Relaxed structures: In2Ga2P3As

The amount of Cd in In2Ga2P3As was varied, by putting it in place of one Ga atom (site 1 of 2) in cells of 32 and 16 atoms. In each cell the atoms and the lattice relaxed.

In2Ga2P3As (Pm), relaxed in PBEsol (VASP):
{"group": "Pm", "cell": {"a": 6.636, "b": 4.006, "c": 6.994, "beta": 90.14}, "sites": [["As", "1a", 0.8575, 0, 0.6496], ["Ga", "1a", 0.0035, 0, 0.331], ["Ga", "1a", 0.4883, 0, 0.6622], ["In", "1b", 0.0049, 0.5, 0.836], ["In", "1b", 0.5045, 0.5, 0.1716], ["P", "1a", 0.3607, 0, 0.3465], ["P", "1b", 0.3875, 0.5, 0.8228], ["P", "1b", 0.8891, 0.5, 0.1803]]}

In2Ga2P3As (Pm), relaxed in PBE (GPAW):
{"group": "Pm", "cell": {"a": 6.735, "b": 4.074, "c": 7.1, "beta": 90.1}, "sites": [["As", "1a", 0.8593, 0, 0.6515], ["Ga", "1a", 0.0032, 0, 0.3311], ["Ga", "1a", 0.489, 0, 0.6625], ["In", "1b", 0.0047, 0.5, 0.8361], ["In", "1b", 0.5039, 0.5, 0.1713], ["P", "1a", 0.3623, 0, 0.3446], ["P", "1b", 0.386, 0.5, 0.8241], ["P", "1b", 0.8875, 0.5, 0.1788]]}

Cd substituting for Ga (site 1 of 2) in In2Ga2P3As (Pm), 12.5% Cd, relaxed in PBEsol (VASP):
32
Lattice="-6.678 0 7.0347 6.6844 0 7.0407 -6.6812 7.9927 -0.003" pbc="T T T"
P -4.148 5.873 1.166
Ga -3.433 3.993 2.368
As -0.916 0 2.481
P -4.22 0 4.624
P -4.28 4.026 4.57
P 2.347 0 4.733
Ga -6.65 3.997 4.701
Ga 0.031 3.996 4.704
Ga 0.012 0 4.764
P -0.752 6.006 5.745
In -3.316 2.049 5.824
P -0.761 2.019 5.789
In -9.997 5.944 5.821
P -7.442 5.974 5.786
In -3.313 6.002 5.85
In 3.369 1.991 5.853
In -6.654 2.038 8.154
In 0.099 1.984 8.183
P -4.145 2.12 8.204
In -6.582 6.009 8.18
In 0.027 5.955 8.157
P 2.633 1.988 8.304
P -4.048 6.005 8.301
Cd -3.479 0 9.407
Ga 3.304 0 9.446
Ga -3.43 4 9.405
As -0.883 0 9.513
As -7.652 4.024 9.51
As -0.971 3.968 9.513
P -4.276 3.967 11.607
Ga 0.095 0 11.722
P -0.749 1.987 12.783

Cd substituting for Ga (site 1 of 2) in In2Ga2P3As (Pm), 25% Cd, relaxed in PBEsol (VASP):
16
Lattice="-6.6996 4.0191 0.0083 6.6996 4.0191 -0.0083 0.0088 -4.0191 -7.0707" pbc="T T T"
In 0.076 -1.985 -5.933
P 2.591 1.924 -5.88
In 0.076 1.985 -5.933
P -4.108 2.095 -5.871
Cd -3.459 0 -4.672
Ga 3.277 0 -4.707
As -0.875 0 -4.562
As -0.938 4.019 -4.592
P -4.218 4.019 -2.438
P 2.319 4.019 -2.368
Ga 0.103 0 -2.34
Ga -0.023 4.019 -2.294
P -0.768 1.98 -1.272
P -0.768 6.059 -1.272
In -3.335 1.964 -1.207
In 3.365 2.055 -1.216

Cd substituting for Ga (site 1 of 2) in In2Ga2P3As (Pm), 25% Cd, relaxed in PBE (GPAW):
16
Lattice="-6.7953 4.0904 0.0071 6.7953 4.0904 -0.0071 0.0075 -4.0904 -7.1698" pbc="T T T"
In 0.075 -2.017 -6.018
In 0.075 2.017 -6.018
P 2.619 1.968 -5.962
P -4.176 2.123 -5.954
Ga 3.326 0 -4.776
Cd -3.511 0 -4.74
As -0.94 4.09 -4.672
As -0.885 0 -4.643
P -4.275 4.09 -2.46
Ga 0.093 0 -2.376
P 2.376 4.09 -2.391
Ga -0.016 4.09 -2.332
P -0.786 2.019 -1.282
P -0.786 6.162 -1.282
In -3.387 2.004 -1.22
In 3.408 2.087 -1.227
